Relaxed structures: Fe3CoNi8

Biaxial strain was applied to Fe3CoNi8 in the (100) plane. Positive strain is tensile. The atoms and the rest of the lattice relaxed, so that the only stress is the imposed one.

Fe3CoNi8 (Pmmm), -0.75% biaxial strain in the (100) plane, spin-polarized, relaxed in PBEsol (VASP):
{"group": "Pmmm", "cell": {"a": 3.486, "b": 3.502, "c": 10.323}, "sites": [["Co", "1g", 0, 0.5, 0.5], ["Fe", "1a", 0, 0, 0], ["Fe", "2q", 0, 0, 0.3354], ["Ni", "1d", 0.5, 0, 0.5], ["Ni", "1f", 0.5, 0.5, 0], ["Ni", "2r", 0, 0.5, 0.1668], ["Ni", "2s", 0.5, 0, 0.167], ["Ni", "2t", 0.5, 0.5, 0.334]]}

Fe3CoNi8 (Pmmm), -1.5% biaxial strain in the (100) plane, spin-polarized, relaxed in PBEsol (VASP):
{"group": "Pmmm", "cell": {"a": 3.46, "b": 3.531, "c": 10.245}, "sites": [["Co", "1g", 0, 0.5, 0.5], ["Fe", "1a", 0, 0, 0], ["Fe", "2q", 0, 0, 0.3353], ["Ni", "1d", 0.5, 0, 0.5], ["Ni", "1f", 0.5, 0.5, 0], ["Ni", "2r", 0, 0.5, 0.1668], ["Ni", "2s", 0.5, 0, 0.167], ["Ni", "2t", 0.5, 0.5, 0.3341]]}

Fe3CoNi8 (Pmmm), -2.25% biaxial strain in the (100) plane, spin-polarized, relaxed in PBEsol (VASP):
{"group": "Pmmm", "cell": {"a": 3.433, "b": 3.56, "c": 10.167}, "sites": [["Co", "1g", 0, 0.5, 0.5], ["Fe", "1a", 0, 0, 0], ["Fe", "2q", 0, 0, 0.3353], ["Ni", "1d", 0.5, 0, 0.5], ["Ni", "1f", 0.5, 0.5, 0], ["Ni", "2r", 0, 0.5, 0.1668], ["Ni", "2s", 0.5, 0, 0.1669], ["Ni", "2t", 0.5, 0.5, 0.3341]]}

Fe3CoNi8 (Pmmm), -2.25% biaxial strain in the (100) plane, other dimensions held, spin-polarized, relaxed in PBEsol (VASP):
{"group": "Pmmm", "cell": {"a": 3.433, "b": 3.472, "c": 10.167}, "sites": [["Co", "1g", 0, 0.5, 0.5], ["Fe", "1a", 0, 0, 0], ["Fe", "2q", 0, 0, 0.3352], ["Ni", "1d", 0.5, 0, 0.5], ["Ni", "1f", 0.5, 0.5, 0], ["Ni", "2r", 0, 0.5, 0.1668], ["Ni", "2s", 0.5, 0, 0.1669], ["Ni", "2t", 0.5, 0.5, 0.3339]]}
